Relaxed structures: Cu3O2Se

In Cu3O2Se at 5 GPa, every Cu atom was replaced by Cr or Zn. Each began in the structure of Cu3O2Se, and the atoms and the lattice relaxed at 5 GPa within its symmetry.

Cu3O2Se (P-6m2), at 5 GPa, relaxed in PBEsol (VASP):
{"group": "P-6m2", "cell": {"a": 3.413, "c": 15.228}, "sites": [["Cu", "1d", "1/3", "2/3", 0.5], ["Cu", "1e", "2/3", "1/3", 0], ["Cu", "2h", "1/3", "2/3", 0.1269], ["Cu", "2i", "2/3", "1/3", 0.3706], ["O", "1c", "1/3", "2/3", 0], ["O", "1f", "2/3", "1/3", 0.5], ["O", "2g", 0, 0, 0.3242], ["Se", "2g", 0, 0, 0.2035]]}

Cr3O2Se (P-6m2), at 5 GPa, spin-polarized, relaxed in PBEsol (VASP) (doubtful):
{"group": "P-6m2", "cell": {"a": 3.156, "c": 17.41}, "sites": [["Cr", "1d", "1/3", "2/3", 0.5], ["Cr", "1e", "2/3", "1/3", 0], ["Cr", "2h", "1/3", "2/3", 0.1119], ["Cr", "2i", "2/3", "1/3", 0.3315], ["O", "1c", "1/3", "2/3", 0], ["O", "1f", "2/3", "1/3", 0.5], ["O", "2g", 0, 0, 0.3728], ["Se", "2g", 0, 0, 0.2027]]}

Zn3O2Se (P-6m2), at 5 GPa, relaxed in PBEsol (VASP):
{"group": "P-6m2", "cell": {"a": 3.412, "c": 16.905}, "sites": [["O", "1c", "1/3", "2/3", 0], ["O", "1f", "2/3", "1/3", 0.5], ["O", "2g", 0, 0, 0.3674], ["Se", "2g", 0, 0, 0.1982], ["Zn", "1d", "1/3", "2/3", 0.5], ["Zn", "1e", "2/3", "1/3", 0], ["Zn", "2h", "1/3", "2/3", 0.1262], ["Zn", "2i", "2/3", "1/3", 0.3672]]}
